Relaxed structures from a DFT study of Sc on Si's site in SiO2 (P3221)

They can include metastable forms and reference structures, such as a clean host or a free molecule. Learned potentials proposed many of the starting structures, and made any amorphous part.

A periodic cell (48 O, 1 Sc and 23 Si atoms, charge +1), relaxed in HSE06:
72
Lattice="-4.9196 -8.521 0 -9.8392 0 0 0 0 -10.8317" pbc="T T T"
Si -10.831 -2.067 -10.613
O -11.873 -5.653 -10.27
O -7.046 -6.251 -10.189
O -4.633 -1.762 -10.211
O -9.572 -6.808 -9.704
O -7.036 -2.622 -9.693
O -4.44 -6.567 -9.648
O -2.172 -2.503 -9.618
O -9.526 -1.628 -9.616
Si -11.042 -6.48 -9.122
Si -5.951 -6.317 -9.068
Si -3.598 -2.045 -9.014
Si -8.37 -2.539 -8.865
O -11.916 -7.764 -8.795
O -8.967 -3.926 -8.39
O -6.093 -7.689 -8.177
O -3.358 -0.673 -8.209
Sc -13.633 -8.156 -8.087
O -5.909 -5.072 -8.089
O -4.145 -3.157 -8
O -10.881 -5.546 -7.8
O -8.085 -1.596 -7.46
Si -7.311 -8.356 -7.26
Si -9.945 -4.414 -7.166
Si -4.966 -4.199 -7.097
O -6.762 -1.246 -6.99
O -10.763 -3.148 -6.617
O -8.225 -7.264 -6.549
O -13.551 -7.597 -6.313
O -3.943 -5.05 -6.228
O -1.551 -0.693 -6.215
O -6.02 -3.532 -6.089
O -9.024 -4.898 -5.946
Si -6.405 -2.084 -5.545
Si -1.408 -2.12 -5.48
Si -13.395 -6.346 -5.344
Si -8.417 -6.242 -5.31
O -2.834 -2.585 -4.924
O -11.893 -6.105 -4.795
O -6.976 -5.993 -4.66
O -7.711 -2.113 -4.663
O -5.162 -1.481 -4.701
O -9.429 -6.788 -4.181
O -10.261 -1.906 -4.241
O -4.504 -6.567 -4.05
Si -3.949 -2.189 -3.84
Si -10.903 -6.479 -3.586
Si -6.001 -6.489 -3.478
Si -8.836 -2.102 -3.531
O -4.441 -3.562 -3.154
O -6.496 -7.9 -2.894
O -11.401 -7.82 -2.842
O -8.853 -3.529 -2.796
O -3.34 -1.269 -2.667
O -10.853 -5.239 -2.531
O -8.547 -0.927 -2.469
O -6.049 -5.428 -2.267
Si -12.447 -8.412 -1.777
Si -5.144 -4.178 -1.843
Si -2.45 -0.209 -1.837
Si -9.766 -4.333 -1.745
O -6.065 -3.031 -1.208
O -13.296 -7.201 -1.132
O -8.397 -7.819 -1
O -8.8 -5.251 -0.88
O -4.099 -4.676 -0.702
O -10.433 -3.296 -0.71
O -1.434 -0.853 -0.733
O -6.719 -0.612 -0.579
Si -13.306 -6.008 -0.064
Si -8.49 -6.551 -0.025
Si -6.091 -1.97 -0.011

A periodic cell (48 O, 1 Sc and 23 Si atoms, charge +1), relaxed in r2SCAN:
72
Lattice="-4.9196 -8.521 0 -9.8392 0 0 0 0 -10.8317" pbc="T T T"
Si -10.828 -2.061 -10.611
O -11.859 -5.655 -10.273
O -7.036 -6.249 -10.202
O -4.619 -1.755 -10.223
O -9.556 -6.817 -9.688
O -7.013 -2.626 -9.688
O -4.431 -6.556 -9.645
O -2.162 -2.509 -9.605
O -9.513 -1.63 -9.625
Si -11.031 -6.485 -9.118
Si -5.951 -6.322 -9.069
Si -3.596 -2.053 -9.015
Si -8.357 -2.545 -8.869
O -11.906 -7.778 -8.808
O -8.969 -3.933 -8.397
O -6.107 -7.699 -8.187
O -3.37 -0.685 -8.195
Sc -13.651 -8.177 -8.106
O -5.925 -5.084 -8.077
O -4.153 -3.175 -8.015
O -10.886 -5.555 -7.789
O -8.089 -1.609 -7.452
Si -7.325 -8.348 -7.257
Si -9.95 -4.411 -7.167
Si -4.974 -4.207 -7.096
O -6.749 -1.23 -6.988
O -8.238 -7.242 -6.559
O -10.774 -3.136 -6.639
O -13.547 -7.598 -6.306
O -3.945 -5.047 -6.218
O -1.563 -0.675 -6.201
O -6.025 -3.528 -6.094
O -9.03 -4.877 -5.934
Si -6.402 -2.077 -5.545
Si -1.408 -2.113 -5.487
Si -13.385 -6.341 -5.337
Si -8.412 -6.226 -5.309
O -2.826 -2.591 -4.916
O -11.877 -6.103 -4.801
O -6.96 -5.991 -4.67
O -5.15 -1.473 -4.71
O -7.697 -2.113 -4.647
O -10.248 -1.903 -4.255
O -9.415 -6.787 -4.173
O -4.49 -6.572 -4.037
Si -3.952 -2.198 -3.84
Si -10.896 -6.486 -3.583
Si -5.996 -6.498 -3.478
Si -8.832 -2.108 -3.526
O -4.451 -3.58 -3.167
O -6.497 -7.915 -2.905
O -11.409 -7.829 -2.85
O -8.853 -3.543 -2.801
O -3.355 -1.282 -2.653
O -10.861 -5.248 -2.522
O -8.554 -0.936 -2.454
O -6.06 -5.44 -2.258
Si -12.455 -8.41 -1.773
Si -5.158 -4.181 -1.845
Si -2.46 -0.211 -1.838
Si -9.772 -4.334 -1.743
O -6.071 -3.015 -1.225
O -13.308 -7.192 -1.138
O -8.408 -7.806 -1.014
O -8.805 -5.237 -0.86
O -4.108 -4.664 -0.695
O -10.446 -3.281 -0.729
O -1.449 -0.839 -0.718
O -6.719 -0.598 -0.569
Si -13.301 -5.997 -0.067
Si -8.487 -6.547 -0.023
Si -6.084 -1.96 -0.015

A periodic cell (48 O and 24 Si atoms), relaxed in HSE06:
72
Lattice="-4.9196 -8.521 0 -9.8392 0 0 0 0 -10.8317" pbc="T T T"
Si -8.551 -6.259 -10.82
Si -3.642 -6.28 -10.825
Si -10.986 -1.996 -10.82
Si -6.085 -2.019 -10.813
O -12.033 -6.011 -10.179
O -7.106 -6.02 -10.157
O -9.525 -1.763 -10.187
O -4.619 -1.79 -10.19
O -4.647 -6.764 -9.66
O -9.575 -6.746 -9.674
O -2.147 -2.474 -9.651
O -7.075 -2.501 -9.635
Si -11.023 -6.499 -9.02
Si -6.091 -6.504 -9.002
Si -3.611 -2.255 -9.023
Si -8.534 -2.244 -9.008
O -11.53 -7.874 -8.36
O -9.065 -3.619 -8.356
O -4.1 -3.645 -8.375
O -6.602 -7.877 -8.335
O -10.945 -5.37 -7.872
O -6.005 -5.365 -7.864
O -8.478 -1.114 -7.86
O -3.57 -1.121 -7.875
Si -12.467 -8.499 -7.209
Si -7.569 -8.503 -7.206
Si -10.013 -4.24 -7.209
Si -5.053 -4.241 -7.217
O -13.406 -7.365 -6.559
O -8.522 -7.368 -6.578
O -10.952 -3.103 -6.565
O -5.959 -3.07 -6.593
O -9.092 -4.869 -6.045
O -4.142 -4.869 -6.044
O -6.625 -0.603 -6.046
O -1.746 -0.616 -6.032
Si -8.577 -6.257 -5.412
Si -3.641 -6.253 -5.395
Si -6.105 -1.986 -5.411
Si -1.212 -1.994 -5.397
O -7.114 -6.039 -4.78
O -12.033 -6.022 -4.734
O -9.61 -1.737 -4.737
O -4.691 -1.702 -4.688
O -7.148 -2.531 -4.311
O -2.226 -2.514 -4.25
O -4.656 -6.751 -4.246
O -9.569 -6.749 -4.242
Si -11.018 -6.518 -3.584
Si -6.117 -6.525 -3.611
Si -8.573 -2.26 -3.619
Si -3.665 -2.255 -3.574
O -6.624 -7.908 -2.965
O -9.095 -3.638 -2.97
O -4.19 -3.643 -2.957
O -11.519 -7.902 -2.937
O -6.063 -5.404 -2.452
O -10.944 -5.404 -2.421
O -8.452 -1.156 -2.45
O -3.544 -1.163 -2.396
Si -10.003 -4.262 -1.793
Si -5.115 -4.279 -1.8
Si -7.532 -0.017 -1.788
Si -2.613 -0.004 -1.784
O -13.399 -7.413 -1.137
O -8.465 -7.387 -1.137
O -10.934 -3.125 -1.139
O -6.041 -3.145 -1.134
O -4.174 -4.915 -0.657
O -9.047 -4.878 -0.649
O -6.603 -0.641 -0.628
O -1.655 -0.615 -0.638

A periodic cell (48 O, 1 Sc and 23 Si atoms, charge +3), relaxed in DD-RSH-CAM:
72
Lattice="-4.9196 -8.521 0 -9.8392 0 0 0 0 -10.8317" pbc="T T T"
Si -1.464 -1.952 -10.828
O -9.783 -2.02 -10.318
O -9.793 -6.586 -10.124
O -4.926 -1.863 -10.138
O -12.304 -5.869 -9.985
O -7.287 -5.78 -10.017
O -4.889 -6.798 -9.907
Si -8.828 -3.211 -9.916
O -7.336 -2.754 -9.937
O -2.413 -2.238 -9.584
Si -11.117 -6.584 -9.248
Si -6.175 -6.44 -9.067
Si -3.883 -2.167 -9.003
O -11.356 -8.061 -8.752
O -9.259 -3.934 -8.59
O -6.819 -7.763 -8.44
O -4.195 -3.459 -8.159
O -5.867 -5.435 -7.88
O -3.914 -0.887 -7.936
O -10.712 -5.891 -7.781
Si -9.953 -4.521 -7.279
Si -2.641 -0.043 -7.321
Sc -10.503 -8.159 -7.124
Si -4.888 -4.444 -7.129
O -10.895 -3.458 -6.573
O -1.66 -0.927 -6.489
O -8.532 -7.574 -6.428
O -3.753 -5.284 -6.368
O -6.78 -1.158 -6.274
O -8.853 -5.019 -6.233
O -5.755 -3.573 -6.105
O -12.289 -7.616 -5.999
O -7.821 -0.386 -5.786
Si -11.089 -2.196 -5.593
Si -8.44 -6.29 -5.379
Si -13.128 -6.301 -5.258
Si -6.173 -2.356 -5.207
O -6.979 -6.223 -4.827
O -9.744 -1.887 -4.815
O -4.897 -1.639 -4.606
O -4.503 -6.889 -4.456
O -2.414 -2.397 -4.537
O -11.963 -5.716 -4.362
O -9.552 -6.625 -4.295
O -7.338 -2.633 -4.212
Si -5.873 -6.526 -3.706
Si -8.737 -2.134 -3.614
Si -3.663 -2.025 -3.629
Si -10.871 -6.418 -3.41
O -11.406 -7.819 -2.906
O -6.302 -7.785 -2.854
O -5.736 -5.242 -2.798
O -4.01 -3.339 -2.822
O -9.284 -3.34 -2.731
O -8.53 -0.867 -2.69
O -3.452 -0.773 -2.667
O -10.61 -5.474 -2.146
Si -12.463 -8.445 -1.868
Si -7.431 -8.292 -1.863
Si -5.008 -4.155 -1.895
Si -10.16 -4.05 -1.655
O -8.223 -6.984 -1.314
O -6.082 -3.146 -1.299
O -13.27 -7.257 -1.188
O -11.329 -3.166 -1.062
O -4.243 -4.848 -0.688
O -6.784 -0.737 -0.736
O -1.846 -0.56 -0.644
O -9.07 -4.41 -0.366
Si -8.552 -6.054 -0.077
Si -6.275 -2.099 -0.118
Si -3.76 -6.213 -0.041

A periodic cell (48 O, 1 Sc and 23 Si atoms, charge +2, net moment 1 μB), relaxed in DD-RSH-CAM:
72
Lattice="-4.9196 -8.521 0 -9.8392 0 0 0 0 -10.8317" pbc="T T T"
O -9.802 -1.94 -10.36
O -9.822 -6.54 -10.003
O -12.339 -5.995 -9.99
O -7.334 -5.704 -10.02
O -7.363 -2.704 -9.996
O -4.91 -1.946 -9.996
O -4.975 -6.762 -9.949
Si -8.852 -3.128 -9.922
O -2.392 -2.311 -9.62
Si -11.144 -6.521 -9.091
Si -6.23 -6.382 -9.074
Si -3.813 -2.249 -8.913
O -11.31 -7.959 -8.496
O -9.215 -3.762 -8.541
O -6.899 -7.688 -8.433
O -4.089 -3.527 -8.036
O -5.888 -5.378 -7.901
O -3.805 -0.977 -7.872
O -10.911 -5.522 -7.848
Si -7.581 -8.503 -7.278
Si -9.99 -4.364 -7.276
Si -4.778 -4.595 -7.077
Sc -5.677 -0.147 -6.924
O -13.363 -8.385 -6.677
O -6.438 -1.835 -6.668
O -3.649 -5.601 -6.567
O -10.834 -3.256 -6.512
O -8.636 -7.599 -6.397
O -1.595 -0.73 -6.403
O -8.93 -5.011 -6.258
O -12.457 -7.851 -5.877
O -5.402 -3.992 -5.739
Si -1.173 -2.01 -5.526
Si -8.515 -6.28 -5.407
Si -13.148 -6.423 -5.273
Si -6.057 -2.59 -5.342
O -7.04 -6.223 -4.872
O -9.644 -1.733 -4.768
O -4.892 -1.656 -4.675
O -2.337 -2.237 -4.468
O -4.557 -6.822 -4.407
O -11.967 -5.81 -4.416
O -7.264 -2.748 -4.319
O -9.537 -6.575 -4.228
Si -5.95 -6.456 -3.722
Si -8.596 -2.191 -3.659
Si -3.68 -1.968 -3.652
Si -10.881 -6.395 -3.394
O -3.98 -3.307 -2.852
O -11.365 -7.787 -2.837
O -6.399 -7.686 -2.821
O -5.811 -5.162 -2.824
O -9.235 -3.388 -2.8
O -3.541 -0.711 -2.668
O -8.319 -1.007 -2.647
O -10.691 -5.403 -2.157
Si -7.528 -8.231 -1.851
Si -4.965 -4.153 -1.933
Si -12.371 -8.493 -1.815
Si -10.159 -3.997 -1.699
O -8.333 -6.946 -1.265
O -11.309 -3.055 -1.162
O -5.977 -3.142 -1.246
O -13.325 -7.418 -1.142
O -4.155 -4.94 -0.814
O -6.604 -0.701 -0.685
O -1.946 -0.513 -0.63
O -9.142 -4.361 -0.35
Si -3.774 -6.29 -0.061
Si -6.2 -2.102 -0.071
Si -8.633 -6.009 -0.021
Si -1.487 -1.905 -0.031

A periodic cell (48 O, 1 Sc and 23 Si atoms, charge +1), relaxed in DD-RSH-CAM:
72
Lattice="-4.9196 -8.521 0 -9.8392 0 0 0 0 -10.8317" pbc="T T T"
Si -6.112 -1.97 -10.805
Si -10.838 -2.136 -10.646
O -11.942 -5.706 -10.306
O -7.094 -6.245 -10.066
O -4.699 -1.736 -10.119
O -9.624 -6.772 -9.783
O -4.474 -6.622 -9.679
O -7.108 -2.566 -9.692
O -2.229 -2.518 -9.717
O -9.594 -1.652 -9.63
Si -11.064 -6.458 -9.173
Si -5.931 -6.307 -9.039
Si -3.581 -2.021 -9.025
Si -8.424 -2.49 -8.864
O -11.906 -7.724 -8.778
O -8.992 -3.849 -8.339
O -3.218 -0.661 -8.283
O -6.047 -7.618 -8.085
O -5.771 -5.03 -8.146
Sc -13.602 -8.085 -8.023
O -4.087 -3.087 -7.962
O -10.886 -5.494 -7.899
O -8.126 -1.539 -7.488
Si -7.236 -8.398 -7.255
Si -9.956 -4.435 -7.182
Si -4.911 -4.151 -7.119
O -6.838 -1.26 -6.967
O -8.187 -7.416 -6.478
O -10.782 -3.265 -6.499
O -13.493 -7.513 -6.267
O -1.468 -0.795 -6.294
O -3.939 -4.996 -6.214
O -6.006 -3.513 -6.167
O -9.019 -5.038 -6.059
Si -6.447 -2.129 -5.563
Si -1.398 -2.152 -5.46
Si -13.423 -6.27 -5.31
Si -8.465 -6.333 -5.335
O -2.84 -2.478 -4.896
O -11.979 -6.029 -4.675
O -7.747 -2.24 -4.71
O -5.231 -1.551 -4.691
O -7.086 -6.048 -4.621
O -9.533 -6.814 -4.261
O -10.243 -1.929 -4.248
O -4.598 -6.494 -4.096
Si -3.967 -2.126 -3.834
Si -10.922 -6.44 -3.563
Si -8.823 -2.112 -3.556
Si -6.054 -6.439 -3.476
O -4.38 -3.463 -3.068
O -6.466 -7.818 -2.797
O -11.388 -7.742 -2.772
O -8.847 -3.458 -2.718
O -3.373 -1.123 -2.742
O -8.457 -0.901 -2.595
O -10.757 -5.21 -2.543
O -6.078 -5.305 -2.363
Si -12.429 -8.428 -1.793
Si -5.128 -4.155 -1.841
Si -2.42 -0.211 -1.838
Si -9.697 -4.35 -1.716
O -13.32 -7.291 -1.111
O -6.002 -3.055 -1.115
O -8.274 -7.868 -0.886
O -8.727 -5.327 -0.946
O -1.419 -1.016 -0.863
O -4.137 -4.79 -0.751
O -10.357 -3.405 -0.615
O -6.728 -0.663 -0.624
Si -13.351 -6.085 -0.087
Si -8.465 -6.564 -0.008

A periodic cell (48 O, 1 Sc and 23 Si atoms, charge +1), relaxed in r2SCAN:
72
Lattice="-4.9196 -8.521 0 -9.8392 0 0 0 0 -10.8317" pbc="T T T"
Si -10.822 -2.064 -10.614
O -11.852 -5.669 -10.293
O -7.021 -6.247 -10.196
O -4.616 -1.753 -10.227
O -9.544 -6.807 -9.68
O -4.419 -6.574 -9.655
O -7.012 -2.606 -9.66
O -2.158 -2.503 -9.611
O -9.51 -1.623 -9.625
Si -11.032 -6.493 -9.128
Si -5.93 -6.335 -9.07
Si -3.592 -2.05 -9.02
Si -8.365 -2.547 -8.858
O -11.903 -7.791 -8.814
O -8.978 -3.936 -8.4
O -6.093 -7.716 -8.197
O -3.369 -0.681 -8.204
Sc -13.632 -8.172 -8.089
O -5.897 -5.106 -8.069
O -4.144 -3.174 -8.023
O -10.898 -5.559 -7.798
O -8.131 -1.625 -7.423
Si -7.314 -8.356 -7.266
Si -9.959 -4.421 -7.171
Si -4.972 -4.192 -7.1
O -6.788 -1.172 -6.951
O -8.227 -7.255 -6.561
O -10.79 -3.155 -6.631
O -13.564 -7.545 -6.328
O -3.954 -4.996 -6.179
O -1.554 -0.69 -6.213
O -6.057 -3.495 -6.147
O -9.034 -4.89 -5.942
Si -6.408 -2.064 -5.543
Si -1.408 -2.12 -5.487
Si -13.392 -6.313 -5.332
Si -8.412 -6.236 -5.315
O -2.825 -2.589 -4.912
O -11.88 -6.091 -4.794
O -6.961 -5.994 -4.679
O -5.145 -1.471 -4.724
O -7.683 -2.137 -4.623
O -10.243 -1.905 -4.261
O -9.416 -6.792 -4.177
O -4.49 -6.566 -4.032
Si -3.951 -2.187 -3.841
Si -10.897 -6.496 -3.584
Si -5.998 -6.49 -3.479
Si -8.836 -2.119 -3.523
O -4.46 -3.558 -3.158
O -11.413 -7.852 -2.873
O -6.496 -7.905 -2.9
O -8.871 -3.555 -2.805
O -3.359 -1.26 -2.661
O -10.857 -5.275 -2.501
O -8.562 -0.948 -2.451
O -6.071 -5.425 -2.267
Si -12.457 -8.419 -1.784
Si -5.163 -4.175 -1.84
Si -2.454 -0.206 -1.836
Si -9.772 -4.348 -1.735
O -13.304 -7.192 -1.161
O -6.084 -3.026 -1.202
O -8.397 -7.811 -0.996
O -8.792 -5.238 -0.857
O -4.105 -4.671 -0.701
O -10.439 -3.293 -0.717
O -1.433 -0.85 -0.734
O -6.722 -0.598 -0.574
Si -13.296 -6.007 -0.079
Si -8.474 -6.545 -0.014
Si -6.087 -1.956 -0.005
